Computed properties of BaCF (C2/m)

The starting structure is a calculated one from the Alexandria database (agm001018547).

We optimised the atoms and lattice with plane-wave HSE06 in our DFT code, keeping the symmetry. For comparison we relaxed it with r2SCAN (our DFT code) and the machine-learned potential PET-MAD-S 1.6.

Computing times, on virtual CPUs of a shared AMD EPYC server
Method | k-points | One run
HSE06 (our DFT code) | 7×7×3 | 44 s on 2 CPUs
HSE06 (VASP) | 4×4×2 | not given
r2SCAN (our DFT code) | 7×7×3 | 41 s on 1 CPU
r2SCAN+rVV10 (our DFT code) | 7×7×3 | 22 s on 1 CPU
mBEEF (VASP) | 7×7×3 | not given
HISS (our DFT code) | 4×4×2 | 40 s on 1 CPU
PET-MAD-S 1.6 | n/a | under 1 s on 1 CPU
One run is the wall time to compute the 6-atom cell from scratch, at fixed geometry with those k-points, plus any analysis of its bands, orbitals and charges, which differs between methods. Semilocal runs correct the energies, forces and stresses of HSE06 (VASP) for a coarse k-mesh, and a single run's time leaves them out.

The formation energy's elemental references include diamond-cubic C.

data_BaCF
_symmetry_space_group_name_H-M 'C2/m'
_symmetry_Int_Tables_number 12
_cell_length_a 7.712
_cell_length_b 4.387
_cell_length_c 7.665
_cell_angle_alpha 90
_cell_angle_beta 94.55
_cell_angle_gamma 90
loop_
_atom_site_label
_atom_site_fract_x
_atom_site_fract_y
_atom_site_fract_z
C1 0.4621 0 0.0691
F1 0.1758 0 0.6138
Ba1 0.15 0 0.2662

Ba has 3 C at 2.94 to 2.97 and 4 F at 2.66 to 2.74 Å.

At 0 K, PBEsol in our DFT code finds almost no stiffness against one strain.

Property | Method and value
Band gap (eV) | HSE06 gives 4.65, r2SCAN gives 3.59
Formation energy (eV/atom) | HSE06 gives −2.028, r2SCAN gives −2.171, PET-MAD-S 1.6 gives −2.193
Volume per atom (Å³) | HSE06 gives 21.54, r2SCAN gives 21.51, PET-MAD-S 1.6 gives 21.51
Bulk modulus (GPa) | PET-MAD-S 1.6 gives 48
Harmonic-mean electron mass (m_e) | r2SCAN gives 0.888
Highest TO phonon at Γ (cm⁻¹) | PET-MAD-S 1.6 gives 1909

In HSE06 the gap is indirect; the valence edge is mainly C p; the conduction edge is mainly Ba d and C p.